Relaxed structures: Na2KAlF6

In Na2KAlF6, every Al atom was replaced by Sc, Cr, Ir or Tl. Each began in the structure of Na2KAlF6, and the atoms and the lattice relaxed within its symmetry.

Na2KCrF6 (Fm-3m), spin-polarized, unstable to distortion according to a learned potential, relaxed in PBEsol (VASP):
{"group": "Fm-3m", "cell": {"a": 8.615}, "sites": [["Cr", "4a", 0, 0, 0], ["F", "24e", 0, 0, 0.22], ["K", "4b", 0, 0, 0.5], ["Na", "8c", 0.25, 0.25, 0.25]]}

Na2KIrF6 (Fm-3m), unstable to distortion according to a learned potential, relaxed in PBEsol (VASP):
{"group": "Fm-3m", "cell": {"a": 8.805}, "sites": [["F", "24e", 0, 0, 0.2271], ["Ir", "4a", 0, 0, 0], ["K", "4b", 0, 0, 0.5], ["Na", "8c", 0.25, 0.25, 0.25]]}

Na2KIrF6 (Fm-3m), held on the lattice of Na2KAlF6, relaxed in PBEsol (VASP):
{"group": "Fm-3m", "cell": {"a": 8.445}, "sites": [["F", "24e", 0, 0, 0.2324], ["Ir", "4a", 0, 0, 0], ["K", "4b", 0, 0, 0.5], ["Na", "8c", 0.25, 0.25, 0.25]]}
